Relaxed structures: WB2

The amount of C in WB2 was varied, by putting it in place of one B atom (site 2 of 3) in cells of 48 and 12 atoms. In each cell the atoms and the lattice relaxed.

WB2 (P63/mmc), relaxed in SCAN (VASP):
{"group": "P6_3/mmc", "cell": {"a": 2.998, "c": 13.942}, "sites": [["B", "2b", 0, 0, 0.25], ["B", "2d", "1/3", "2/3", 0.75], ["B", "4f", "1/3", "2/3", 0.5231], ["W", "4f", "1/3", "2/3", 0.1351]]}

WB2 (P63/mmc), relaxed in rev-vdW-DF2 (CP2K):
{"group": "P6_3/mmc", "cell": {"a": 3.006, "c": 14.034}, "sites": [["B", "2b", 0, 0, 0.25], ["B", "2d", "1/3", "2/3", 0.75], ["B", "4f", "1/3", "2/3", 0.523], ["W", "4f", "1/3", "2/3", 0.1351]]}

C substituting for B (site 2 of 3) in WB2 (P63/mmc), 3.12% C, relaxed in r2SCAN (VASP):
{"group": "P-6m2", "cell": {"a": 6.004, "c": 14.045}, "sites": [["B", "1b", 0, 0, 0.5], ["B", "1c", "1/3", "2/3", 0], ["B", "1f", "2/3", "1/3", 0.5], ["B", "2h", "1/3", "2/3", 0.2279], ["B", "2i", "2/3", "1/3", 0.2732], ["B", "3j", 0, 0.5, 0], ["B", "3j", 0.324, 0.162, 0], ["B", "3k", 0.1666, 0.3333, 0.5], ["B", "3k", 0.5, 0.0001, 0.5], ["B", "6n", 0.1668, 0.3336, 0.2735], ["B", "6n", 0.3334, 0.1667, 0.2276], ["C", "1a", 0, 0, 0], ["W", "2h", "1/3", "2/3", 0.3856], ["W", "2i", "2/3", "1/3", 0.1144], ["W", "6n", 0.1696, 0.3391, 0.1167], ["W", "6n", 0.3348, 0.1674, 0.3852]]}

C substituting for B (site 2 of 3) in WB2 (P63/mmc), 3.12% C, relaxed in PBEsol (GPAW):
{"group": "P-6m2", "cell": {"a": 5.98, "c": 14.004}, "sites": [["B", "1b", 0, 0, 0.5], ["B", "1c", "1/3", "2/3", 0], ["B", "1f", "2/3", "1/3", 0.5], ["B", "2h", "1/3", "2/3", 0.2274], ["B", "2i", "2/3", "1/3", 0.2733], ["B", "3j", 0.3246, 0.1623, 0], ["B", "3j", 0.5, 0, 0], ["B", "3k", 0.1667, 0.3333, 0.5], ["B", "3k", 0.5, 0.0001, 0.5], ["B", "6n", 0.1668, 0.3336, 0.2734], ["B", "6n", 0.3335, 0.1667, 0.2274], ["C", "1a", 0, 0, 0], ["W", "2h", "1/3", "2/3", 0.3854], ["W", "2i", "2/3", "1/3", 0.1143], ["W", "6n", 0.1685, 0.3369, 0.1161], ["W", "6n", 0.3344, 0.1672, 0.3852]]}

C substituting for B (site 2 of 3) in WB2 (P63/mmc), 12.5% C, relaxed in r2SCAN (VASP):
12
Lattice="2.9288 0 0 -1.4644 2.5365 0 0 0 14.8141" pbc="T T T"
B 1.464 0.845 0.181
W 0 1.691 1.718
C 0 0 3.704
B 1.464 0.845 3.704
W 0 1.691 5.689
B 1.464 0.845 7.226
B 0 1.691 7.83
W 1.464 0.845 9.453
B 0 0 11.111
B 0 1.691 11.111
W 1.464 0.845 12.768
B 0 1.691 14.391

C substituting for B (site 2 of 3) in WB2 (P63/mmc), 12.5% C, relaxed in PBEsol (GPAW):
12
Lattice="2.9286 0 0 -1.4643 2.5362 0 0 0 14.5584" pbc="T T T"
B 1.464 0.845 0.224
W 0 1.691 1.761
C 0 0 3.64
B 1.464 0.845 3.64
W 0 1.691 5.518
B 1.464 0.845 7.055
B 0 1.691 7.67
W 1.464 0.845 9.279
B 0 0 10.919
B 0 1.691 10.919
W 1.464 0.845 12.559
B 0 1.691 14.168

C substituting for B (site 2 of 3) in WB2 (P63/mmc), 12.5% C, relaxed in SCAN (VASP):
12
Lattice="2.9078 0 0 -1.4539 2.5182 0 0 0 14.8813" pbc="T T T"
B 1.454 0.839 0.164
W 0 1.679 1.701
C 0 0 3.72
B 1.454 0.839 3.72
W 0 1.679 5.739
B 1.454 0.839 7.277
B 0 1.679 7.872
W 1.454 0.839 9.491
B 0 0 11.161
B 0 1.679 11.161
W 1.454 0.839 12.831
B 0 1.679 14.45

C substituting for B (site 2 of 3) in WB2 (P63/mmc), 12.5% C, relaxed in rev-vdW-DF2 (CP2K):
12
Lattice="2.926 0 0 -1.463 2.534 0 0 0 14.8098" pbc="T T T"
B 1.463 0.845 0.192
W 0 1.689 1.737
C 0 0 3.702
B 1.463 0.845 3.702
W 0 1.689 5.668
B 1.463 0.845 7.213
B 0 1.689 7.819
W 1.463 0.845 9.442
B 0 0 11.107
B 0 1.689 11.107
W 1.463 0.845 12.773
B 0 1.689 14.395
